InCuO (C2/m)

The starting structure is that of Cu2O (Pn-3m), with 1/2 of the Cu replaced by In in one ordered arrangement.

Method
The geometry is from PBEsol (Quantum ESPRESSO, 50 Ry cutoff) under symmetry constraints. Values from the machine-learned potential SevenNet-l3i5 follow a separate relaxation.

Computing times, on virtual CPUs of a shared server
Method | k-points | One run
PBEsol (Quantum ESPRESSO) | 7×7×4 | 3.9 min on 16 CPUs
SevenNet-l3i5 | n/a | under 1 s on 1 CPU
One run is the wall time to compute the 12-atom cell from scratch, at fixed geometry with those k-points, plus any analysis of its bands, orbitals and charges, which differs between methods.

A machine-learned potential finds that this structure, once disturbed, distorts and gains at least 49 meV per atom. The density of states is a broadened average over interpolated bands, and can be 20% or more from the value at the Fermi level itself.

Structure
The crystal is monoclinic (C2/m). Its primitive cell in POSCAR format:
InCuO
1.0
3.3015 -3.5928 0.329
3.3015 3.5928 0.329
1.1267 0 8.4054
O Cu In
4 4 4
Direct
0.2079 0.2079 0.9569
0.7268 0.7268 0.6915
0.2732 0.2732 0.3085
0.7921 0.7921 0.0431
0.5 0 0
0.4826 0.4826 0.8381
0 0.5 0
0.5174 0.5174 0.1619
0.0207 0.0207 0.7552
0.5 0 0.5
0.9793 0.9793 0.2448
0 0.5 0.5

Stability
At 0 K, SevenNet-l3i5 finds it unstable, with imaginary vibration at the zone centre (down to 88i cm⁻¹).

Properties
Formation energy (eV/atom): PBEsol gives −0.442, SevenNet-l3i5 gives −0.486
Volume per atom (Å³): PBEsol gives 16.39, SevenNet-l3i5 gives 17.07
Bulk modulus (GPa): SevenNet-l3i5 gives 60
Density of states within 0.4 eV of E_F (states/eV per atom): PBEsol gives 0.21

It has no band gap in PBEsol.